Relaxed structures: Ti3Mn3Sn2

In Ti3Mn3Sn2, every Ti atom was replaced by Sc, Zr or Ta. Each began in the structure of Ti3Mn3Sn2, and the atoms and the lattice relaxed within its symmetry.

Ti3Mn3Sn2 (P-6m2), spin-polarized, relaxed in PBE (GPAW):
{"group": "P-6m2", "cell": {"a": 5.763, "c": 4.459}, "sites": [["Mn", "3k", 0.2994, 0.1497, 0.5], ["Sn", "1d", "1/3", "2/3", 0.5], ["Sn", "1e", "2/3", "1/3", 0], ["Ti", "3j", 0.1587, 0.3173, 0]]}

Ti3Mn3Sn2 (P-6m2), spin-polarized, relaxed in AM05 (VASP):
{"group": "P-6m2", "cell": {"a": 5.678, "c": 4.386}, "sites": [["Mn", "3k", 0.2967, 0.1483, 0.5], ["Sn", "1d", "1/3", "2/3", 0.5], ["Sn", "1e", "2/3", "1/3", 0], ["Ti", "3j", 0.159, 0.318, 0]]}

Sc3Mn3Sn2 (P-6m2), spin-polarized, relaxed in AM05 (VASP):
{"group": "P-6m2", "cell": {"a": 6.009, "c": 4.631}, "sites": [["Mn", "3k", 0.333, 0.1665, 0.5], ["Sc", "3j", 0.1636, 0.3273, 0], ["Sn", "1d", "1/3", "2/3", 0.5], ["Sn", "1e", "2/3", "1/3", 0]]}

Zr3Mn3Sn2 (P-6m2), spin-polarized, relaxed in AM05 (VASP):
{"group": "P-6m2", "cell": {"a": 5.97, "c": 4.78}, "sites": [["Mn", "3k", 0.3328, 0.1664, 0.5], ["Sn", "1d", "1/3", "2/3", 0.5], ["Sn", "1e", "2/3", "1/3", 0], ["Zr", "3j", 0.1638, 0.3276, 0]]}

Ta3Mn3Sn2 (P-6m2), spin-polarized, relaxed in AM05 (VASP):
{"group": "P-6m2", "cell": {"a": 5.715, "c": 4.561}, "sites": [["Mn", "3k", 0.299, 0.1495, 0.5], ["Sn", "1d", "1/3", "2/3", 0.5], ["Sn", "1e", "2/3", "1/3", 0], ["Ta", "3j", 0.1578, 0.3155, 0]]}

Zr3Mn3Sn2 (P-6m2), held on the lattice of Ti3Mn3Sn2, spin-polarized, relaxed in PBE (GPAW):
{"group": "P-6m2", "cell": {"a": 5.763, "c": 4.46}, "sites": [["Mn", "3k", 0.3416, 0.1708, 0.5], ["Sn", "1d", "1/3", "2/3", 0.5], ["Sn", "1e", "2/3", "1/3", 0], ["Zr", "3j", 0.1594, 0.3188, 0]]}

Zr3Mn3Sn2 (P-6m2), held on the lattice of Ti3Mn3Sn2, spin-polarized, relaxed in AM05 (VASP):
{"group": "P-6m2", "cell": {"a": 5.678, "c": 4.387}, "sites": [["Mn", "3k", 0.3394, 0.1697, 0.5], ["Sn", "1d", "1/3", "2/3", 0.5], ["Sn", "1e", "2/3", "1/3", 0], ["Zr", "3j", 0.1588, 0.3175, 0]]}
